Relaxed structures: ScLuO3

In ScLuO3, every Sc atom was replaced by Al or Y. Each began in the structure of ScLuO3, and the atoms and the lattice relaxed within its symmetry.

AlLuO3 (P3m1), held on the lattice of ScLuO3, relaxed in PBE (VASP):
{"group": "P3m1", "cell": {"a": 3.484, "c": 5.715}, "sites": [["Al", "1a", 0, 0, 0.6888], ["Lu", "1c", "2/3", "1/3", 0.1852], ["O", "1a", 0, 0, 0.3792], ["O", "1b", "1/3", "2/3", 0.0299], ["O", "1c", "2/3", "1/3", 0.7169]]}
